Relaxed structures: ZrIrGa5

In ZrIrGa5, every Zr atom was replaced by Ti or Nb. Each began in the structure of ZrIrGa5, and the atoms and the lattice relaxed within its symmetry.

ZrIrGa5 (P4/mmm), relaxed in PBEsol (GPAW):
{"group": "P4/mmm", "cell": {"a": 4.207, "c": 6.673}, "sites": [["Ga", "1c", 0.5, 0.5, 0], ["Ga", "4i", 0, 0.5, 0.2928], ["Ir", "1b", 0, 0, 0.5], ["Zr", "1a", 0, 0, 0]]}

ZrIrGa5 (P4/mmm), relaxed in mBEEF (VASP):
{"group": "P4/mmm", "cell": {"a": 4.204, "c": 6.65}, "sites": [["Ga", "1c", 0.5, 0.5, 0], ["Ga", "4i", 0, 0.5, 0.2955], ["Ir", "1b", 0, 0, 0.5], ["Zr", "1a", 0, 0, 0]]}

TiIrGa5 (P4/mmm), relaxed in PBEsol (GPAW):
{"group": "P4/mmm", "cell": {"a": 4.167, "c": 6.497}, "sites": [["Ga", "1c", 0.5, 0.5, 0], ["Ga", "4i", 0, 0.5, 0.2842], ["Ir", "1b", 0, 0, 0.5], ["Ti", "1a", 0, 0, 0]]}

TiIrGa5 (P4/mmm), relaxed in mBEEF (VASP):
{"group": "P4/mmm", "cell": {"a": 4.147, "c": 6.491}, "sites": [["Ga", "1c", 0.5, 0.5, 0], ["Ga", "4i", 0, 0.5, 0.2903], ["Ir", "1b", 0, 0, 0.5], ["Ti", "1a", 0, 0, 0]]}

NbIrGa5 (P4/mmm), unstable to distortion according to a learned potential, relaxed in PBEsol (GPAW):
{"group": "P4/mmm", "cell": {"a": 4.208, "c": 6.433}, "sites": [["Ga", "1c", 0.5, 0.5, 0], ["Ga", "4i", 0, 0.5, 0.2849], ["Ir", "1b", 0, 0, 0.5], ["Nb", "1a", 0, 0, 0]]}

NbIrGa5 (P4/mmm), unstable to distortion according to a learned potential, relaxed in mBEEF (VASP):
{"group": "P4/mmm", "cell": {"a": 4.167, "c": 6.463}, "sites": [["Ga", "1c", 0.5, 0.5, 0], ["Ga", "4i", 0, 0.5, 0.2905], ["Ir", "1b", 0, 0, 0.5], ["Nb", "1a", 0, 0, 0]]}

NbIrGa5 (P4/mmm), held on the lattice of ZrIrGa5, relaxed in r2SCAN (VASP):
{"group": "P4/mmm", "cell": {"a": 4.222, "c": 6.685}, "sites": [["Ga", "1c", 0.5, 0.5, 0], ["Ga", "4i", 0, 0.5, 0.2881], ["Ir", "1b", 0, 0, 0.5], ["Nb", "1a", 0, 0, 0]]}

NbIrGa5 (P4/mmm), held on the lattice of ZrIrGa5, relaxed in PBEsol (GPAW):
{"group": "P4/mmm", "cell": {"a": 4.207, "c": 6.673}, "sites": [["Ga", "1c", 0.5, 0.5, 0], ["Ga", "4i", 0, 0.5, 0.2866], ["Ir", "1b", 0, 0, 0.5], ["Nb", "1a", 0, 0, 0]]}
